Computed properties of SrCa3Te4 (Pm-3m)

SrCa3Te4 was built from SrTe (Fm-3m) by replacing 75% of the Sr by Ca in an ordered pattern.

Structure relaxed by PBEsol in the program Quantum ESPRESSO. Relaxed separately: the machine-learned potential PET-OMAD-S.

Computing times, on virtual CPUs of a shared server
Method | k-points | One run
PBEsol (Quantum ESPRESSO) | 4×4×4 | 2.3 min on 1 CPU
PET-OMAD-S | n/a | under 1 s on 1 CPU
One run is the wall time to compute the 8-atom cell from scratch, at fixed geometry with those k-points, plus any analysis of its bands, orbitals and charges, which differs between methods.

Spin-orbit coupling is left out of the properties listed below, though the crystal holds Te. The thermal expansion is from quasi-harmonic theory to first order, for the perfect crystal. Against 85 measured crystals, PBEsol's mean coefficient was typically 8% off in insulators and 12% in metals, mostly too low, and one time in ten a quarter off or more. The phonons were computed in supercells, with k-meshes of their own. The learned potential's expansion is only a rough guide: typically 10% off PBEsol's, and at times a third or more.

The crystal is cubic (Pm-3m). Its primitive cell in fractional coordinates:
a, b, c = 6.38, 6.38, 6.38 Å; α, β, γ = 90°, 90°, 90°
Ca 0 0 0
Ca 0 0.5 0.5
Ca 0.5 0.5 0
Sr 0.5 0 0.5
Te 0.5 0.5 0.5
Te 0.5 0 0
Te 0 0.5 0
Te 0 0 0.5

Property | Method and value
Band gap (eV) | PBEsol gives 1.37
Formation energy (eV/atom) | PBEsol gives −1.659, PET-OMAD-S gives −1.667
Volume per atom (Å³) | PBEsol gives 32.47, PET-OMAD-S gives 32.43
Mean linear thermal expansion coefficient at 300 K (10⁻⁶/K) | PBEsol gives 15.8, PET-OMAD-S gives 20.7

In PBEsol the gap is direct in this ordered cell; the valence edge is mainly Te p; the conduction edge is mainly Ca d. GLLB-SC in the program GPAW has no result, as it didn't converge within the allowed steps.

At 0 K, PBEsol finds no imaginary vibration at the zone centre. Its PBEsol energy of mixing from SrTe and CaTe in the Fm-3m structure is +16 meV/atom.